Relaxed structures: NiCu

In NiCu, every Ni atom was replaced by Co, Rh or Pt. Each began in the structure of NiCu, and the atoms and the lattice relaxed within its symmetry.

NiCu (P-6m2), spin-polarized, relaxed in PW91 (GPAW):
{"group": "P-6m2", "cell": {"a": 2.509, "c": 4.174}, "sites": [["Cu", "1d", "1/3", "2/3", 0.5], ["Ni", "1a", 0, 0, 0]]}

NiCu (P-6m2), spin-polarized, relaxed in r2SCAN (VASP):
{"group": "P-6m2", "cell": {"a": 2.475, "c": 4.113}, "sites": [["Cu", "1d", "1/3", "2/3", 0.5], ["Ni", "1a", 0, 0, 0]]}

CoCu (P-6m2), spin-polarized, relaxed in PW91 (GPAW):
{"group": "P-6m2", "cell": {"a": 2.501, "c": 4.263}, "sites": [["Co", "1a", 0, 0, 0], ["Cu", "1d", "1/3", "2/3", 0.5]]}

RhCu (P-6m2), spin-polarized, relaxed in PW91 (GPAW):
{"group": "P-6m2", "cell": {"a": 2.67, "c": 4.339}, "sites": [["Cu", "1d", "1/3", "2/3", 0.5], ["Rh", "1a", 0, 0, 0]]}

PtCu (P-6m2), relaxed in PW91 (GPAW):
{"group": "P-6m2", "cell": {"a": 2.734, "c": 4.359}, "sites": [["Cu", "1d", "1/3", "2/3", 0.5], ["Pt", "1a", 0, 0, 0]]}

RhCu (P-6m2), held on the lattice of NiCu, relaxed in PBEsol (VASP):
{"group": "P-6m2", "cell": {"a": 2.467, "c": 4.097}, "sites": [["Cu", "1d", "1/3", "2/3", 0.5], ["Rh", "1a", 0, 0, 0]]}

RhCu (P-6m2), held on the lattice of NiCu, relaxed in PW91 (GPAW):
{"group": "P-6m2", "cell": {"a": 2.509, "c": 4.174}, "sites": [["Cu", "1d", "1/3", "2/3", 0.5], ["Rh", "1a", 0, 0, 0]]}

RhCu (P-6m2), held on the lattice of NiCu, relaxed in r2SCAN (VASP):
{"group": "P-6m2", "cell": {"a": 2.475, "c": 4.113}, "sites": [["Cu", "1d", "1/3", "2/3", 0.5], ["Rh", "1a", 0, 0, 0]]}
